Relaxed structures: Au2Al

Films of Au2Al with (001) faces were cut to different thicknesses. Each has the bulk's composition, and bare surfaces. The in-plane lattice was held at the bulk's, and all atoms relaxed.

The (001) surface of Au2Al (I4/mmm), 8.8 Å film, relaxed in PBEsol:
6
Lattice="3.3232 0 0 0 3.3232 0 0 0 20.1285" pbc="T T F"
Au 0 0 6.481
Al 1.662 1.662 7.758
Au 0 0 9.276
Au 1.662 1.662 10.852
Al 0 0 12.37
Au 1.662 1.662 13.648

The (001) surface of Au2Al (I4/mmm), 17.5 Å film, relaxed in PBEsol:
12
Lattice="3.3232 0 0 0 3.3232 0 0 0 28.8927" pbc="T T F"
Au 0 0 6.505
Al 1.662 1.662 7.783
Au 0 0 9.283
Au 1.662 1.662 10.888
Al 0 0 12.266
Au 1.662 1.662 13.64
Au 0 0 15.252
Al 1.662 1.662 16.627
Au 0 0 18.004
Au 1.662 1.662 19.609
Al 0 0 21.11
Au 1.662 1.662 22.388
